Crystal record: PdAuCu4Al6 (I4/mmm)

PdAuCu4Al6 was derived from PdCu2Al3 (P4/mmm) by replacing 50% of the Pd by Au in an ordered pattern.

Method
The geometry is from r2SCAN (VASP, 500 eV cutoff) under symmetry constraints. Values from the machine-learned potential SevenNet-l3i5 follow a separate relaxation.

Computing times, on virtual CPUs of a shared Intel Xeon server
Method | k-points | One run
r2SCAN (VASP) | 8×8×8 | not given
r2SCAN (GPAW) | 8×8×8 | 18 min on 8 CPUs
SevenNet-l3i5 | n/a | under 1 s on 1 CPU
One run is the wall time to compute the 12-atom cell from scratch, at fixed geometry with those k-points, plus any analysis of its bands, orbitals and charges, which differs between methods.

A machine-learned potential finds that this structure, once disturbed, distorts and gains at least 14 meV per atom. The density of states is a broadened average over interpolated bands, and can be 20% or more from the value at the Fermi level itself.

Structure
The crystal is tetragonal (I4/mmm). Its primitive cell in extended XYZ format, in Å:
12
Lattice="2.9982 -2.9982 0 2.9982 2.9982 0 -2.9982 0 9.0959" pbc="T T T"
Al 1.499 1.499 4.548
Al 1.499 -1.499 4.548
Al 1.499 1.499 1.647
Al 1.499 -1.499 1.647
Al 1.499 1.499 7.449
Al 1.499 -1.499 7.449
Cu 0 0 3.162
Cu 2.998 0 3.105
Cu 0 0 5.991
Cu 2.998 0 5.934
Au 0 0 0
Pd 2.998 0 0

Stability
At 0 K, SevenNet-l3i5 finds it unstable, with imaginary vibration at the zone centre (down to 52i cm⁻¹).

Properties
Property | r2SCAN | SevenNet-l3i5
Formation energy (eV/atom) | −0.321 | −0.326
Volume per atom (Å³) | 13.63 | 14.06
Density of states within 0.4 eV of E_F (states/eV per atom) | 0.21 | n/a

It has no band gap in r2SCAN. With 10×10×10 k-points in place of 8×8×8, r2SCAN gives a density of states within 0.4 eV of E_F of 0.23 states/eV per atom. The force field EAM has no result, as it relaxes the crystal to another structure.